Relaxed structures: InGaPSb

Biaxial strain was applied to InGaPSb in the (001) plane. Positive strain is tensile. Indices refer to the conventional cell of the ordered crystal (P2221). The atoms and the rest of the lattice relaxed, so that the only stress is the imposed one.

InGaPSb (P2221), relaxed in SG4 (VASP):
{"group": "P222_1", "cell": {"a": 5.984, "b": 6.006, "c": 5.94}, "sites": [["Ga", "2a", 0.2785, 0, 0.5], ["In", "2b", 0.2757, 0.5, 0], ["P", "2d", 0.5, 0.2291, 0.25], ["Sb", "2c", 0, 0.2306, 0.75]]}

InGaPSb (P2221), +1% biaxial strain in the (001) plane, relaxed in r2SCAN (VASP):
{"group": "P222_1", "cell": {"a": 6.075, "b": 6.096, "c": 5.926}, "sites": [["Ga", "2a", 0.2765, 0, 0.5], ["In", "2b", 0.2744, 0.5, 0], ["P", "2d", 0.5, 0.2293, 0.25], ["Sb", "2c", 0, 0.2317, 0.75]]}

InGaPSb (P2221), +1% biaxial strain in the (001) plane, relaxed in PBEsol (VASP):
{"group": "P222_1", "cell": {"a": 6.057, "b": 6.075, "c": 5.891}, "sites": [["Ga", "2a", 0.2775, 0, 0.5], ["In", "2b", 0.2747, 0.5, 0], ["P", "2d", 0.5, 0.2298, 0.25], ["Sb", "2c", 0, 0.2312, 0.75]]}

InGaPSb (P2221), +1% biaxial strain in the (001) plane, relaxed in SG4 (VASP):
{"group": "P222_1", "cell": {"a": 6.044, "b": 6.067, "c": 5.877}, "sites": [["Ga", "2a", 0.2782, 0, 0.5], ["In", "2b", 0.2754, 0.5, 0], ["P", "2d", 0.5, 0.2292, 0.25], ["Sb", "2c", 0, 0.2309, 0.75]]}

InGaPSb (P2221), +2% biaxial strain in the (001) plane, relaxed in r2SCAN (VASP):
{"group": "P222_1", "cell": {"a": 6.135, "b": 6.157, "c": 5.869}, "sites": [["Ga", "2a", 0.2767, 0, 0.5], ["In", "2b", 0.2743, 0.5, 0], ["P", "2d", 0.5, 0.2294, 0.25], ["Sb", "2c", 0, 0.2317, 0.75]]}

InGaPSb (P2221), +2% biaxial strain in the (001) plane, relaxed in PBEsol (VASP):
{"group": "P222_1", "cell": {"a": 6.117, "b": 6.136, "c": 5.829}, "sites": [["Ga", "2a", 0.2775, 0, 0.5], ["In", "2b", 0.2741, 0.5, 0], ["P", "2d", 0.5, 0.23, 0.25], ["Sb", "2c", 0, 0.2312, 0.75]]}

InGaPSb (P2221), +2% biaxial strain in the (001) plane, relaxed in SG4 (VASP):
{"group": "P222_1", "cell": {"a": 6.103, "b": 6.127, "c": 5.812}, "sites": [["Ga", "2a", 0.2781, 0, 0.5], ["In", "2b", 0.2749, 0.5, 0], ["P", "2d", 0.5, 0.2295, 0.25], ["Sb", "2c", 0, 0.2309, 0.75]]}

InGaPSb (P2221), +3% biaxial strain in the (001) plane, relaxed in r2SCAN (VASP):
{"group": "P222_1", "cell": {"a": 6.195, "b": 6.217, "c": 5.807}, "sites": [["Ga", "2a", 0.2768, 0, 0.5], ["In", "2b", 0.2737, 0.5, 0], ["P", "2d", 0.5, 0.2297, 0.25], ["Sb", "2c", 0, 0.2317, 0.75]]}

InGaPSb (P2221), +3% biaxial strain in the (001) plane, relaxed in PBEsol (VASP):
{"group": "P222_1", "cell": {"a": 6.177, "b": 6.196, "c": 5.766}, "sites": [["Ga", "2a", 0.2775, 0, 0.5], ["In", "2b", 0.2737, 0.5, 0], ["P", "2d", 0.5, 0.2302, 0.25], ["Sb", "2c", 0, 0.2312, 0.75]]}

InGaPSb (P2221), +3% biaxial strain in the (001) plane, relaxed in SG4 (VASP):
{"group": "P222_1", "cell": {"a": 6.163, "b": 6.187, "c": 5.746}, "sites": [["Ga", "2a", 0.2782, 0, 0.5], ["In", "2b", 0.2743, 0.5, 0], ["P", "2d", 0.5, 0.2298, 0.25], ["Sb", "2c", 0, 0.2308, 0.75]]}

InGaPSb (P2221), +3% biaxial strain in the (001) plane, other dimensions held, relaxed in r2SCAN (VASP):
{"group": "P222_1", "cell": {"a": 6.195, "b": 6.217, "c": 5.982}, "sites": [["Ga", "2a", 0.2765, 0, 0.5], ["In", "2b", 0.2734, 0.5, 0], ["P", "2d", 0.5, 0.2301, 0.25], ["Sb", "2c", 0, 0.232, 0.75]]}

InGaPSb (P2221), +3% biaxial strain in the (001) plane, other dimensions held, relaxed in PBEsol (VASP):
{"group": "P222_1", "cell": {"a": 6.177, "b": 6.196, "c": 5.952}, "sites": [["Ga", "2a", 0.2772, 0, 0.5], ["In", "2b", 0.2733, 0.5, 0], ["P", "2d", 0.5, 0.2306, 0.25], ["Sb", "2c", 0, 0.2316, 0.75]]}

InGaPSb (P2221), +3% biaxial strain in the (001) plane, other dimensions held, relaxed in SG4 (VASP):
{"group": "P222_1", "cell": {"a": 6.163, "b": 6.187, "c": 5.94}, "sites": [["Ga", "2a", 0.2778, 0, 0.5], ["In", "2b", 0.274, 0.5, 0], ["P", "2d", 0.5, 0.2301, 0.25], ["Sb", "2c", 0, 0.2311, 0.75]]}
